Computed properties of Cd3HgZn2S6 (Cm)

The starting structure is that of CdS (P6_3mc), with 1/6 of the Cd replaced by Hg and 1/3 of the Cd replaced by Zn in one ordered arrangement.

Structure relaxed by r2SCAN in the program VASP. Also run on that structure: the hybrid HSE06@PBE (GPAW). Relaxed separately: PBE (VASP).

Computing times, on virtual CPUs of a shared server
Method | k-points | One run
r2SCAN (VASP) | 6×6×3 | not given
r2SCAN (GPAW) | 6×6×3 | 24 min on 8 CPUs
PBE (VASP) | 6×6×3 | not given
SCAN (VASP) | 6×6×3 | not given
HSE06@PBE (GPAW) | 4×4×2 | 12 min on 4 CPUs
One run is the wall time to compute the 12-atom cell from scratch, at fixed geometry with those k-points, plus any analysis of its bands, orbitals and charges, which differs between methods.

Spin-orbit coupling is left out of the properties listed below, though the crystal holds Hg. The formation energy's elemental references include the S8 molecule.

data_Cd3HgZn2S6
_symmetry_space_group_name_H-M 'Cm'
_symmetry_Int_Tables_number 8
_cell_length_a 15.007
_cell_length_b 4.028
_cell_length_c 9.68
_cell_angle_alpha 90
_cell_angle_beta 105.71
_cell_angle_gamma 90
loop_
_atom_site_label
_atom_site_fract_x
_atom_site_fract_y
_atom_site_fract_z
S1 0.2567 0 0.4109
S2 0.9917 0 0.3367
S3 0.9228 0 0.7164
S4 0.661 0 0.6756
S5 0.5995 0 0.0913
S6 0.3186 0 0.0178
Zn1 0.1135 0 0.2287
Zn2 0.7748 0 0.5511
Cd1 0.3862 0 0.2857
Cd2 0.0577 0 0.6043
Cd3 0.7177 0 0.9461
Hg1 0.4458 0 0.8893

At 0 K, the machine-learned potential PET-OMat-S finds no imaginary vibration in a supercell of 24 atoms.

Band gap (eV): r2SCAN gives 1.35, HSE06@PBE gives 1.88, PBE gives 0.88
Formation energy (eV/atom): r2SCAN gives −0.734, PBE gives −0.582
Volume per atom (Å³): r2SCAN gives 23.47, PBE gives 24.16
Harmonic-mean electron mass (m_e): r2SCAN gives 0.150, PBE gives 0.113
Harmonic-mean hole mass (m_e): r2SCAN gives 0.40, PBE gives 0.32

In r2SCAN the gap is direct; the valence edge is mainly S p; the conduction edge is mainly S s and Hg s.